Relaxed structures: LiCrRu2

Films of LiCrRu2 with (110) faces were cut to different thicknesses. Each has the bulk's composition, and bare surfaces. The in-plane lattice was held at the bulk's, and all atoms relaxed.

The (110) surface of LiCrRu2 (Fm-3m), 4.1 Å film, relaxed in PBE (Quantum ESPRESSO) (doubtful):
8
Lattice="5.8245 0 0 0 4.1186 0 0 0 15.0597" pbc="T T F"
Li 0 2.059 5.766
Ru 1.571 0 6.581
Ru 4.254 0 6.581
Cr 2.912 2.059 6.894
Cr 0 0 8.166
Ru 1.341 2.059 8.479
Ru 4.483 2.059 8.479
Li 2.912 0 9.294

The (110) surface of LiCrRu2 (Fm-3m), 6.2 Å film, relaxed in PBE (Quantum ESPRESSO) (doubtful):
12
Lattice="5.8245 0 0 0 4.1186 0 0 0 17.1194" pbc="T T F"
Li 0 2.059 5.469
Ru 1.432 0 6.583
Ru 4.392 0 6.583
Cr 2.912 2.059 6.747
Cr 0 0 8.56
Li 2.912 0 8.56
Ru 1.384 2.059 8.56
Ru 4.44 2.059 8.56
Cr 2.912 2.059 10.373
Ru 1.432 0 10.537
Ru 4.392 0 10.537
Li 0 2.059 11.65

The (110) surface of LiCrRu2 (Fm-3m), 8.2 Å film, relaxed in PBE (Quantum ESPRESSO) (doubtful):
16
Lattice="5.8245 0 0 0 4.1186 0 0 0 19.1791" pbc="T T F"
Li 0 2.059 5.354
Ru 1.327 0 6.593
Ru 4.498 0 6.593
Cr 2.912 2.059 6.673
Ru 1.4 2.059 8.491
Ru 4.425 2.059 8.491
Li 2.912 0 8.552
Cr 0 0 8.725
Cr 2.912 2.059 10.454
Li 0 2.059 10.627
Ru 1.513 0 10.689
Ru 4.312 0 10.689
Cr 0 0 12.506
Ru 1.585 2.059 12.586
Ru 4.239 2.059 12.586
Li 2.912 0 13.825

The (110) surface of LiCrRu2 (Fm-3m), 10.3 Å film, relaxed in PBE (Quantum ESPRESSO) (doubtful):
20
Lattice="5.8245 0 0 0 4.1186 0 0 0 21.2387" pbc="T T F"
Li 0 2.059 5.436
Ru 1.387 0 6.56
Ru 4.437 0 6.56
Cr 2.912 2.059 6.731
Ru 1.414 2.059 8.524
Ru 4.411 2.059 8.524
Cr 0 0 8.585
Li 2.912 0 8.577
Ru 1.468 0 10.619
Ru 4.356 0 10.619
Li 0 2.059 10.619
Cr 2.912 2.059 10.619
Cr 0 0 12.654
Li 2.912 0 12.662
Ru 1.414 2.059 12.715
Ru 4.411 2.059 12.715
Cr 2.912 2.059 14.508
Ru 1.387 0 14.679
Ru 4.437 0 14.679
Li 0 2.059 15.803
